Relaxed structures: In3AlP2As2

In In3AlP2As2, a fraction x of the In atoms was replaced by Ga. Every composition used one cell of 8 atoms with 3 of these sites, and the atoms and the lattice relaxed.

In3AlP2As2 (Cm), relaxed in HSE06 (our DFT code):
{"group": "Cm", "cell": {"a": 13.8, "b": 4.16, "c": 7.23, "beta": 100.06}, "sites": [["Al", "2a", 0.498, 0.5, 0.0058], ["As", "2a", 0.0624, 0, 0.7057], ["As", "2a", 0.3095, 0, 0.4347], ["In", "2a", 0.0027, 0.5, 0.4932], ["In", "2a", 0.2434, 0.5, 0.2367], ["In", "2a", 0.2561, 0, 0.7628], ["P", "2a", 0.0546, 0.5, 0.1667], ["P", "2a", 0.3234, 0.5, 0.9444]]}

In3AlP2As2 (Cm), relaxed in r2SCAN (our DFT code):
{"group": "Cm", "cell": {"a": 13.805, "b": 4.162, "c": 7.231, "beta": 100.08}, "sites": [["Al", "2a", 0.498, 0.5, 0.0057], ["As", "2a", 0.0623, 0, 0.7061], ["As", "2a", 0.3095, 0, 0.4347], ["In", "2a", 0.0027, 0.5, 0.4933], ["In", "2a", 0.2434, 0.5, 0.2367], ["In", "2a", 0.256, 0, 0.7628], ["P", "2a", 0.0544, 0.5, 0.1662], ["P", "2a", 0.3237, 0.5, 0.9445]]}

In3AlP2As2 (Cm), relaxed in LDA (CP2K):
{"group": "Cm", "cell": {"a": 13.661, "b": 4.123, "c": 7.154, "beta": 100.11}, "sites": [["Al", "2a", 0.4981, 0.5, 0.0061], ["As", "2a", 0.0622, 0, 0.7057], ["As", "2a", 0.3096, 0, 0.4349], ["In", "2a", 0.003, 0.5, 0.4928], ["In", "2a", 0.2433, 0.5, 0.2367], ["In", "2a", 0.2559, 0, 0.7632], ["P", "2a", 0.0544, 0.5, 0.1659], ["P", "2a", 0.3235, 0.5, 0.9447]]}

In2GaAlP2As2 (Cm), relaxed in HSE06 (our DFT code):
{"group": "Cm", "cell": {"a": 13.606, "b": 4.091, "c": 7.087, "beta": 100.04}, "sites": [["Al", "2a", 0.0025, 0, 0.9932], ["As", "2a", 0.1802, 0.5, 0.5622], ["As", "2a", 0.4433, 0.5, 0.3118], ["Ga", "2a", 0.4974, 0, 0.507], ["In", "2a", 0.2467, 0.5, 0.2426], ["In", "2a", 0.255, 0, 0.7577], ["P", "2a", 0.1786, 0, 0.0568], ["P", "2a", 0.4463, 0, 0.8187]]}

In2GaAlP2As2 (Cm), relaxed in PBEsol (our DFT code):
{"group": "Cm", "cell": {"a": 13.556, "b": 4.081, "c": 7.06, "beta": 100.09}, "sites": [["Al", "2a", 0.0023, 0, 0.9929], ["As", "2a", 0.1798, 0.5, 0.5621], ["As", "2a", 0.4436, 0.5, 0.3124], ["Ga", "2a", 0.4971, 0, 0.5072], ["In", "2a", 0.2469, 0.5, 0.2427], ["In", "2a", 0.2552, 0, 0.7576], ["P", "2a", 0.1788, 0, 0.0568], ["P", "2a", 0.4464, 0, 0.8184]]}

In2GaAlP2As2 (Cm), relaxed in r2SCAN (our DFT code):
{"group": "Cm", "cell": {"a": 13.606, "b": 4.091, "c": 7.08, "beta": 100.06}, "sites": [["Al", "2a", 0.0025, 0, 0.9932], ["As", "2a", 0.1797, 0.5, 0.562], ["As", "2a", 0.4436, 0.5, 0.3122], ["Ga", "2a", 0.4974, 0, 0.507], ["In", "2a", 0.2469, 0.5, 0.2429], ["In", "2a", 0.255, 0, 0.7574], ["P", "2a", 0.1784, 0, 0.0568], ["P", "2a", 0.4464, 0, 0.8184]]}

In2GaAlP2As2 (Cm), relaxed in LDA (CP2K):
{"group": "Cm", "cell": {"a": 13.467, "b": 4.054, "c": 7.014, "beta": 100.1}, "sites": [["Al", "2a", 0.0022, 0, 0.9932], ["As", "2a", 0.1799, 0.5, 0.5619], ["As", "2a", 0.4436, 0.5, 0.3124], ["Ga", "2a", 0.497, 0, 0.5074], ["In", "2a", 0.247, 0.5, 0.2425], ["In", "2a", 0.2553, 0, 0.7575], ["P", "2a", 0.1785, 0, 0.0565], ["P", "2a", 0.4465, 0, 0.8187]]}

InGa2AlP2As2 (Cm), relaxed in HSE06 (our DFT code):
{"group": "Cm", "cell": {"a": 13.334, "b": 4.007, "c": 6.966, "beta": 100.04}, "sites": [["Al", "2a", 0.4953, 0.5, 0.0021], ["As", "2a", 0.0664, 0, 0.6927], ["As", "2a", 0.3187, 0, 0.4521], ["Ga", "2a", 0.0049, 0.5, 0.4987], ["Ga", "2a", 0.2541, 0, 0.757], ["In", "2a", 0.2451, 0.5, 0.2409], ["P", "2a", 0.0507, 0.5, 0.181], ["P", "2a", 0.3148, 0.5, 0.9255]]}

InGa2AlP2As2 (Cm), relaxed in PBEsol (our DFT code):
{"group": "Cm", "cell": {"a": 13.284, "b": 3.996, "c": 6.939, "beta": 100.07}, "sites": [["Al", "2a", 0.4952, 0.5, 0.0022], ["As", "2a", 0.0665, 0, 0.6924], ["As", "2a", 0.319, 0, 0.4526], ["Ga", "2a", 0.0052, 0.5, 0.4988], ["Ga", "2a", 0.254, 0, 0.757], ["In", "2a", 0.245, 0.5, 0.2408], ["P", "2a", 0.0505, 0.5, 0.1814], ["P", "2a", 0.3144, 0.5, 0.9247]]}

Ga3AlP2As2 (Cm), relaxed in HSE06 (our DFT code):
{"group": "Cm", "cell": {"a": 13.069, "b": 3.943, "c": 6.828, "beta": 100.06}, "sites": [["Al", "2a", 0.4976, 0.5, 0.0069], ["As", "2a", 0.0634, 0, 0.6908], ["As", "2a", 0.3121, 0, 0.4353], ["Ga", "2a", 0.0027, 0.5, 0.493], ["Ga", "2a", 0.2461, 0.5, 0.2422], ["Ga", "2a", 0.2537, 0, 0.7579], ["P", "2a", 0.0612, 0.5, 0.1835], ["P", "2a", 0.3131, 0.5, 0.9403]]}

Ga3AlP2As2 (Cm), relaxed in LDA (CP2K):
{"group": "Cm", "cell": {"a": 12.93, "b": 3.905, "c": 6.754, "beta": 100.11}, "sites": [["Al", "2a", 0.4976, 0.5, 0.0069], ["As", "2a", 0.0633, 0, 0.6906], ["As", "2a", 0.3122, 0, 0.4355], ["Ga", "2a", 0.0029, 0.5, 0.4926], ["Ga", "2a", 0.2461, 0.5, 0.2424], ["Ga", "2a", 0.2537, 0, 0.7582], ["P", "2a", 0.0613, 0.5, 0.1834], ["P", "2a", 0.3129, 0.5, 0.9405]]}
